Relaxed structures: ZnS

The amount of Ge in ZnS was varied, by putting it in place of one Zn atom (site 2 of 8) in cells of 48 and 16 atoms. In each cell the atoms and the lattice relaxed.

ZnS (P3m1), relaxed in HSE06:
{"group": "P3m1", "cell": {"a": 3.835, "c": 25.086}, "sites": [["S", "1a", 0, 0, 0.0936], ["S", "1a", 0, 0, 0.3439], ["S", "1a", 0, 0, 0.5939], ["S", "1b", "1/3", "2/3", 0.2187], ["S", "1b", "1/3", "2/3", 0.469], ["S", "1b", "1/3", "2/3", 0.8439], ["S", "1c", "2/3", "1/3", 0.7187], ["S", "1c", "2/3", "1/3", 0.9687], ["Zn", "1a", 0, 0, 0.2501], ["Zn", "1a", 0, 0, 0.5002], ["Zn", "1a", 0, 0, 0.9999], ["Zn", "1b", "1/3", "2/3", 0.125], ["Zn", "1b", "1/3", "2/3", 0.3752], ["Zn", "1b", "1/3", "2/3", 0.7501], ["Zn", "1c", "2/3", "1/3", 0.625], ["Zn", "1c", "2/3", "1/3", 0.8751]]}

ZnS (P3m1), relaxed in r2SCAN+rVV10:
{"group": "P3m1", "cell": {"a": 3.793, "c": 24.846}, "sites": [["S", "1a", 0, 0, 0.0935], ["S", "1a", 0, 0, 0.3438], ["S", "1a", 0, 0, 0.5939], ["S", "1b", "1/3", "2/3", 0.2186], ["S", "1b", "1/3", "2/3", 0.469], ["S", "1b", "1/3", "2/3", 0.8438], ["S", "1c", "2/3", "1/3", 0.7187], ["S", "1c", "2/3", "1/3", 0.9687], ["Zn", "1a", 0, 0, 0.2501], ["Zn", "1a", 0, 0, 0.5003], ["Zn", "1a", 0, 0, 0.9999], ["Zn", "1b", "1/3", "2/3", 0.1249], ["Zn", "1b", "1/3", "2/3", 0.3753], ["Zn", "1b", "1/3", "2/3", 0.7501], ["Zn", "1c", "2/3", "1/3", 0.6251], ["Zn", "1c", "2/3", "1/3", 0.8751]]}

Ge substituting for Zn (site 2 of 8) in ZnS (P3m1), 4.17% Ge, relaxed in HSE06:
{"group": "P31m", "cell": {"a": 6.667, "c": 25.258}, "sites": [["Ge", "1a", 0, 0, 0.2508], ["S", "1a", 0, 0, 0.0928], ["S", "1a", 0, 0, 0.3553], ["S", "1a", 0, 0, 0.5944], ["S", "2b", "1/3", "2/3", 0.0898], ["S", "2b", "1/3", "2/3", 0.3443], ["S", "2b", "1/3", "2/3", 0.5961], ["S", "3c", 0, 0.3339, 0.8433], ["S", "3c", 0, 0.3372, 0.4719], ["S", "3c", 0, 0.3583, 0.2143], ["S", "3c", 0, 0.6671, 0.7193], ["S", "3c", 0, 0.668, 0.967], ["Zn", "1a", 0, 0, 0.5005], ["Zn", "1a", 0, 0, 0.9991], ["Zn", "2b", "1/3", "2/3", 0.2505], ["Zn", "2b", "1/3", "2/3", 0.5033], ["Zn", "2b", "1/3", "2/3", 0.9969], ["Zn", "3c", 0, 0.3336, 0.7501], ["Zn", "3c", 0, 0.3382, 0.1214], ["Zn", "3c", 0, 0.3389, 0.3787], ["Zn", "3c", 0, 0.6675, 0.8739], ["Zn", "3c", 0, 0.6682, 0.6261]]}

Ge substituting for Zn (site 2 of 8) in ZnS (P3m1), 4.17% Ge, relaxed in PBEsol:
{"group": "P31m", "cell": {"a": 6.581, "c": 24.95}, "sites": [["Ge", "1a", 0, 0, 0.2509], ["S", "1a", 0, 0, 0.0928], ["S", "1a", 0, 0, 0.3555], ["S", "1a", 0, 0, 0.5943], ["S", "2b", "1/3", "2/3", 0.0896], ["S", "2b", "1/3", "2/3", 0.3443], ["S", "2b", "1/3", "2/3", 0.5962], ["S", "3c", 0, 0.334, 0.8433], ["S", "3c", 0, 0.3372, 0.4719], ["S", "3c", 0, 0.3599, 0.2141], ["S", "3c", 0, 0.6672, 0.7192], ["S", "3c", 0, 0.6682, 0.967], ["Zn", "1a", 0, 0, 0.5005], ["Zn", "1a", 0, 0, 0.9992], ["Zn", "2b", "1/3", "2/3", 0.2507], ["Zn", "2b", "1/3", "2/3", 0.5035], ["Zn", "2b", "1/3", "2/3", 0.9968], ["Zn", "3c", 0, 0.3337, 0.7501], ["Zn", "3c", 0, 0.3383, 0.1213], ["Zn", "3c", 0, 0.3394, 0.3787], ["Zn", "3c", 0, 0.6676, 0.874], ["Zn", "3c", 0, 0.6683, 0.6262]]}

Ge substituting for Zn (site 2 of 8) in ZnS (P3m1), 4.17% Ge, relaxed in r2SCAN:
{"group": "P31m", "cell": {"a": 6.621, "c": 25.112}, "sites": [["Ge", "1a", 0, 0, 0.2509], ["S", "1a", 0, 0, 0.0927], ["S", "1a", 0, 0, 0.3559], ["S", "1a", 0, 0, 0.5944], ["S", "2b", "1/3", "2/3", 0.0895], ["S", "2b", "1/3", "2/3", 0.3442], ["S", "2b", "1/3", "2/3", 0.5962], ["S", "3c", 0, 0.3339, 0.8433], ["S", "3c", 0, 0.3374, 0.472], ["S", "3c", 0, 0.3595, 0.214], ["S", "3c", 0, 0.6672, 0.7193], ["S", "3c", 0, 0.6681, 0.967], ["Zn", "1a", 0, 0, 0.5006], ["Zn", "1a", 0, 0, 0.9991], ["Zn", "2b", "1/3", "2/3", 0.2506], ["Zn", "2b", "1/3", "2/3", 0.5036], ["Zn", "2b", "1/3", "2/3", 0.9967], ["Zn", "3c", 0, 0.3337, 0.7501], ["Zn", "3c", 0, 0.3383, 0.1212], ["Zn", "3c", 0, 0.3392, 0.3788], ["Zn", "3c", 0, 0.6675, 0.8739], ["Zn", "3c", 0, 0.6683, 0.6262]]}

Ge substituting for Zn (site 2 of 8) in ZnS (P3m1), 4.17% Ge, relaxed in r2SCAN+rVV10:
{"group": "P31m", "cell": {"a": 6.593, "c": 25.029}, "sites": [["Ge", "1a", 0, 0, 0.2513], ["S", "1a", 0, 0, 0.0927], ["S", "1a", 0, 0, 0.3564], ["S", "1a", 0, 0, 0.5943], ["S", "2b", "1/3", "2/3", 0.0894], ["S", "2b", "1/3", "2/3", 0.3441], ["S", "2b", "1/3", "2/3", 0.5964], ["S", "3c", 0, 0.334, 0.8432], ["S", "3c", 0, 0.3377, 0.4721], ["S", "3c", 0, 0.359, 0.2139], ["S", "3c", 0, 0.6672, 0.7193], ["S", "3c", 0, 0.6682, 0.9669], ["Zn", "1a", 0, 0, 0.5004], ["Zn", "1a", 0, 0, 0.9991], ["Zn", "2b", "1/3", "2/3", 0.2506], ["Zn", "2b", "1/3", "2/3", 0.5038], ["Zn", "2b", "1/3", "2/3", 0.9966], ["Zn", "3c", 0, 0.3337, 0.7501], ["Zn", "3c", 0, 0.3383, 0.1211], ["Zn", "3c", 0, 0.3398, 0.3789], ["Zn", "3c", 0, 0.6676, 0.8739], ["Zn", "3c", 0, 0.6685, 0.6263]]}

Ge substituting for Zn (site 2 of 8) in ZnS (P3m1), 12.5% Ge, relaxed in HSE06 (doubtful):
16
Lattice="3.8227 0.0013 -0.1412 -1.9102 3.3112 0.1412 -0.9579 0.5531 25.6343" pbc="T T T"
S -1.453 3.044 2.374
Zn 0.486 1.925 3.053
S 0.57 1.876 5.414
Ge -1.295 2.953 6.775
S 2.618 0.694 8.826
Zn -1.17 2.881 9.889
S -1.081 2.829 12.238
Zn 2.769 0.606 12.823
S 2.859 0.554 15.181
Zn 0.977 1.641 16.052
S 1.066 1.59 18.409
Zn -0.816 2.676 19.285
S -0.729 2.626 21.645
Zn 1.21 1.506 22.328
S 1.297 1.456 24.685
Zn -2.497 3.647 25.651

Ge substituting for Zn (site 2 of 8) in ZnS (P3m1), 12.5% Ge, relaxed in PBEsol (doubtful: the cells may differ in a second way, such as a distortion that only some of them made, so their differences needn't come from the stated change):
16
Lattice="3.7739 0.0015 -0.1401 -1.8857 3.269 0.1401 -0.9498 0.5484 25.3105" pbc="T T T"
S -1.433 3.004 2.343
Zn 0.483 1.898 3.019
S 0.569 1.849 5.341
Ge -1.271 2.911 6.714
S 2.584 0.685 8.7
Zn -1.157 2.845 9.762
S -1.071 2.795 12.078
Zn 2.731 0.6 12.662
S 2.817 0.551 14.985
Zn 0.959 1.623 15.851
S 1.045 1.574 18.173
Zn -0.812 2.646 19.043
S -0.726 2.596 21.37
Zn 1.19 1.49 22.05
S 1.276 1.441 24.371
Zn -2.469 3.602 25.33

Ge substituting for Zn (site 2 of 8) in ZnS (P3m1), 12.5% Ge, relaxed in r2SCAN (doubtful: the cells may differ in a second way, such as a distortion that only some of them made, so their differences needn't come from the stated change):
16
Lattice="3.799 0.0012 -0.1407 -1.8984 3.2906 0.1407 -0.9531 0.5503 25.5156" pbc="T T T"
S -1.444 3.025 2.345
Zn 0.484 1.912 3.019
S 0.569 1.863 5.363
Ge -1.283 2.932 6.737
S 2.604 0.688 8.815
Zn -1.162 2.862 9.862
S -1.075 2.812 12.199
Zn 2.752 0.603 12.779
S 2.839 0.552 15.121
Zn 0.969 1.632 15.985
S 1.056 1.581 18.327
Zn -0.814 2.661 19.196
S -0.727 2.611 21.542
Zn 1.201 1.498 22.219
S 1.287 1.449 24.561
Zn -2.483 3.625 25.519

Ge substituting for Zn (site 2 of 8) in ZnS (P3m1), 12.5% Ge, relaxed in r2SCAN+rVV10 (doubtful: the cells may differ in a second way, such as a distortion that only some of them made, so their differences needn't come from the stated change):
16
Lattice="3.7831 0.0016 -0.1405 -1.8901 3.2771 0.1405 -0.951 0.5491 25.4168" pbc="T T T"
S -1.436 3.012 2.338
Zn 0.484 1.903 3.012
S 0.571 1.853 5.344
Ge -1.272 2.917 6.72
S 2.592 0.686 8.77
Zn -1.158 2.851 9.822
S -1.072 2.802 12.147
Zn 2.738 0.602 12.728
S 2.824 0.552 15.059
Zn 0.962 1.627 15.923
S 1.048 1.577 18.254
Zn -0.814 2.653 19.122
S -0.727 2.602 21.458
Zn 1.193 1.494 22.135
S 1.28 1.444 24.466
Zn -2.474 3.611 25.423
